Relaxed structures: TiNbC

One point defect at a time was put into TiNbC: C vacancy; Nb vacancy; N interstitial. The perfect cell has 27 atoms. Its lattice was held, and the atoms relaxed.

A neutral C vacancy in TiNbC (P3m1), 27-atom cell, relaxed in PBEsol:
{"group": "R3m", "cell": {"a": 9.172, "c": 14.687}, "sites": [["C", "3a", 0, 0, 0.3348], ["C", "3a", 0, 0, 0.6686], ["C", "18c", 0.0003, 0.3315, 0.0017], ["Nb", "9b", 0.1091, 0.5545, 0.5799], ["Nb", "9b", 0.1101, 0.555, 0.2505], ["Nb", "9b", 0.1109, 0.5555, 0.9163], ["Ti", "9b", 0.2172, 0.4345, 0.7531], ["Ti", "9b", 0.221, 0.442, 0.081], ["Ti", "9b", 0.2219, 0.1109, 0.7473]]}

A neutral Nb vacancy in TiNbC (P3m1), 27-atom cell, relaxed in PBEsol:
{"group": "R3m", "cell": {"a": 9.172, "c": 14.687}, "sites": [["C", "9b", 0.219, 0.4379, 0.114], ["C", "9b", 0.2207, 0.4415, 0.4452], ["C", "9b", 0.2219, 0.4438, 0.7811], ["Nb", "3a", 0, 0, 0.0287], ["Nb", "3a", 0, 0, 0.6946], ["Nb", "18c", 0.002, 0.3386, 0.6955], ["Ti", "9b", 0.1079, 0.2158, 0.521], ["Ti", "9b", 0.1095, 0.2191, 0.8591], ["Ti", "9b", 0.1105, 0.2209, 0.1939]]}

A neutral N interstitial in TiNbC (P3m1), 27-atom cell, relaxed in PBEsol:
{"group": "R3m", "cell": {"a": 9.172, "c": 14.687}, "sites": [["C", "3a", 0, 0, 0.3445], ["C", "3a", 0, 0, 0.6699], ["C", "3a", 0, 0, 0.9897], ["C", "18c", 0.0002, 0.3341, 0.6694], ["N", "3a", 0, 0, 0.1631], ["Nb", "9b", 0.1068, 0.5534, 0.5807], ["Nb", "9b", 0.1088, 0.2175, 0.2517], ["Nb", "9b", 0.111, 0.5555, 0.2508], ["Ti", "9b", 0.2152, 0.1076, 0.0785], ["Ti", "9b", 0.2214, 0.4428, 0.084], ["Ti", "9b", 0.2215, 0.4429, 0.415]]}
